Relaxed structures: Ba4SbBr5

In Ba4SbBr5, one Br atom in 15 (3-fold site) was replaced by Cl, Se or Te. All runs used one cell of 30 atoms, in which the atoms and the lattice relaxed.

Ba4SbBr5 (C2/m), relaxed in r2SCAN:
{"group": "C2/m", "cell": {"a": 19.717, "b": 4.996, "c": 8.571, "beta": 104.93}, "sites": [["Ba", "4i", 0.0647, 0.5, 0.8001], ["Ba", "4i", 0.1539, 0, 0.2947], ["Br", "2c", 0, 0, 0.5], ["Br", "4i", 0.1694, 0.5, 0.5524], ["Br", "4i", 0.1993, 0.5, 0.1056], ["Sb", "2a", 0, 0, 0]]}

Cl substituting for Br (3-fold site) in Ba4SbBr5 (C2/m), 1 in 15, relaxed in r2SCAN:
30
Lattice="2.2101 4.9805 -8.2606 -9.8687 -2.4904 -0.0161 -2.2105 9.9633 8.2619" pbc="T T T"
Ba -5.224 2.51 -5.901
Br -2.117 2.47 -4.555
Br -2.147 7.449 -4.548
Br 1.06 4.982 -4.126
Br -5.539 4.943 -3.71
Ba -2.419 4.951 -2.396
Ba -2.383 9.961 -2.432
Ba -8.182 0.014 -1.693
Ba -8.168 4.967 -1.673
Ba -8.173 9.965 -1.691
Cl -3.518 2.508 -0.889
Br -3.707 7.475 -0.856
Br -3.707 12.43 -0.826
Sb -0.006 0.006 -0.003
Sb -0.014 4.983 0.018
Sb -9.862 7.465 -0.017
Br -6.135 0.057 0.796
Br -6.147 4.94 0.839
Br -6.177 9.949 0.826
Ba -1.773 2.487 1.623
Ba -1.724 7.483 1.666
Ba -1.69 12.446 1.679
Ba -7.501 2.481 2.435
Ba -7.467 7.462 2.412
Br -4.333 7.516 3.733
Br -1.122 4.976 4.129
Br -10.909 7.476 4.103
Br -7.767 10.002 4.525
Br -7.737 4.979 4.558
Ba -4.688 9.996 5.9

Cl substituting for Br (3-fold site) in Ba4SbBr5 (C2/m), 1 in 15, relaxed in PBEsol (doubtful: it relaxed to a cell whose proportions differ from the given one's by over 8%):
30
Lattice="2.1725 4.8945 -8.1159 -9.7466 -2.4472 -0.028 -2.1733 9.792 8.1175" pbc="T T T"
Ba -5.194 2.465 -5.783
Br -2.112 2.44 -4.497
Br -2.134 7.316 -4.481
Br 1.066 4.896 -4.059
Br -5.467 4.868 -3.632
Ba -2.392 4.865 -2.357
Ba -2.35 9.79 -2.399
Ba -8.081 0.011 -1.683
Ba -8.079 4.883 -1.672
Ba -8.078 9.796 -1.684
Cl -3.451 2.454 -0.866
Br -3.643 7.35 -0.823
Br -3.639 12.223 -0.809
Sb -0.006 0.004 -0.004
Sb -0.013 4.895 0.016
Sb -9.74 7.34 -0.028
Br -6.088 0.045 0.773
Br -6.095 4.855 0.796
Br -6.118 9.79 0.789
Ba -1.743 2.442 1.605
Ba -1.69 7.354 1.652
Ba -1.668 12.233 1.659
Ba -7.414 2.44 2.391
Ba -7.372 7.335 2.359
Br -4.282 7.38 3.644
Br -10.791 7.35 4.023
Br -1.103 4.889 4.055
Br -7.628 4.9 4.48
Br -7.652 9.814 4.452
Ba -4.596 9.823 5.773

Se substituting for Br (3-fold site) in Ba4SbBr5 (C2/m), 1 in 15, spin-polarized, relaxed in r2SCAN:
30
Lattice="2.2043 4.9869 -8.4006 -9.5177 -2.3582 0.1472 -2.382 9.8656 8.2878" pbc="T T T"
Ba -5.267 2.529 -5.627
Br -8.264 2.516 -4.174
Br -1.713 7.164 -4.209
Br -5.564 5.393 -4.078
Br -1.893 2.593 -3.924
Ba -2.162 10.086 -2.822
Ba -8.219 5.112 -1.891
Ba -8.311 -0.019 -1.778
Ba -3.057 4.983 -1.794
Ba -7.238 10.077 -1.614
Br -4.232 12.035 -1.383
Br -3.579 8.012 -0.789
Se -3.75 2.413 -0.145
Sb -0.279 14.289 -0.147
Sb -9.505 2.637 0.092
Sb -9.59 7.982 0.065
Br -5.959 5.49 0.365
Br -6.126 -0.501 0.647
Br -5.755 10.215 1.349
Ba -2.559 12.192 1.484
Ba -6.366 2.514 1.741
Ba -1.585 7.51 1.721
Ba -1.438 2.475 1.88
Ba -7.292 7.569 2.562
Br -4.244 7.779 3.759
Br -7.372 4.664 4.073
Br -1.357 5.133 4.173
Br -10.341 7.252 4.285
Br -7.934 9.951 4.702
Ba -5.191 9.946 6.286

Se substituting for Br (3-fold site) in Ba4SbBr5 (C2/m), 1 in 15, spin-polarized, relaxed in PBEsol:
30
Lattice="2.1552 4.8913 -8.2671 -9.3547 -2.2958 0.1422 -2.355 9.6686 8.1446" pbc="T T T"
Ba -5.202 2.486 -5.542
Br -8.147 2.464 -4.118
Br -1.683 7.026 -4.134
Br -5.495 5.317 -4.042
Br -1.868 2.554 -3.833
Ba -2.122 9.913 -2.798
Ba -8.103 5.039 -1.884
Ba -8.205 -0.02 -1.764
Ba -3.035 4.902 -1.765
Ba -7.092 9.881 -1.613
Br -4.196 11.791 -1.368
Br -3.537 7.891 -0.783
Sb -0.299 13.937 -0.165
Se -3.675 2.368 -0.114
Sb -9.359 2.607 0.082
Sb -9.438 7.876 0.057
Br -5.864 5.391 0.323
Br -6.056 -0.486 0.597
Br -5.654 10.03 1.327
Ba -2.572 11.937 1.468
Ba -6.267 2.474 1.708
Ba -1.575 7.38 1.678
Ba -1.391 2.423 1.874
Ba -7.182 7.427 2.517
Br -4.177 7.66 3.685
Br -7.232 4.572 3.999
Br -1.314 5.053 4.104
Br -10.155 7.105 4.208
Br -7.833 9.759 4.626
Ba -5.124 9.745 6.183

Te substituting for Br (3-fold site) in Ba4SbBr5 (C2/m), 1 in 15, relaxed in r2SCAN:
30
Lattice="2.3326 4.9472 -8.3878 -9.8607 -2.4434 0.1528 -2.3633 9.8344 8.3425" pbc="T T T"
Ba -5.335 2.419 -5.551
Br -2.023 2.596 -4.261
Br -1.719 7.139 -4.311
Br -8.424 2.387 -4.12
Br -5.666 5.313 -3.976
Ba -2.241 9.93 -2.673
Ba -2.862 4.955 -2.043
Ba -8.263 5.001 -1.798
Ba -8.235 -0.049 -1.643
Ba -7.765 9.875 -1.573
Br -3.877 12.12 -1.034
Br -3.663 7.77 -0.76
Te -4.05 2.336 -0.348
Sb -0.023 10.043 -0.058
Sb -0.036 14.541 -0.058
Sb -9.794 2.541 0.125
Br -6.209 5.396 0.593
Br -6.312 -0.514 0.862
Br -6.157 9.945 1.196
Ba -2.092 12.301 1.633
Ba -1.701 7.444 1.749
Ba -1.536 2.467 1.844
Ba -6.7 2.472 1.938
Ba -7.591 7.412 2.613
Br -4.423 7.546 3.699
Br -1.449 5.076 4.223
Br -10.865 7.317 4.279
Br -7.705 4.637 4.357
Br -7.923 9.729 4.815
Ba -4.913 9.845 6.064

Te substituting for Br (3-fold site) in Ba4SbBr5 (C2/m), 1 in 15, relaxed in PBEsol (doubtful: it relaxed to a cell whose proportions differ from the given one's by over 8%):
30
Lattice="2.2927 4.8475 -8.251 -9.701 -2.3951 0.1472 -2.3208 9.6334 8.2054" pbc="T T T"
Ba -5.252 2.364 -5.436
Br -2.006 2.575 -4.181
Br -1.679 6.973 -4.232
Br -8.289 2.323 -4.056
Br -5.595 5.224 -3.926
Ba -2.192 9.734 -2.652
Ba -2.861 4.865 -1.983
Ba -8.149 4.899 -1.794
Ba -8.114 -0.051 -1.624
Ba -7.612 9.673 -1.556
Br -3.807 11.876 -1.015
Br -3.607 7.653 -0.731
Te -3.982 2.245 -0.322
Sb -0.018 9.857 -0.065
Sb -9.648 2.494 0.119
Sb -9.721 11.825 0.1
Br -6.094 5.284 0.533
Br -6.223 -0.519 0.829
Br -6.045 9.746 1.177
Ba -2.071 12.052 1.619
Ba -1.666 7.306 1.723
Ba -1.498 2.405 1.831
Ba -6.591 2.418 1.902
Ba -7.468 7.254 2.563
Br -4.35 7.393 3.605
Br -1.419 4.98 4.157
Br -10.693 7.179 4.203
Br -7.573 4.531 4.281
Br -7.78 9.512 4.761
Ba -4.795 9.638 5.944
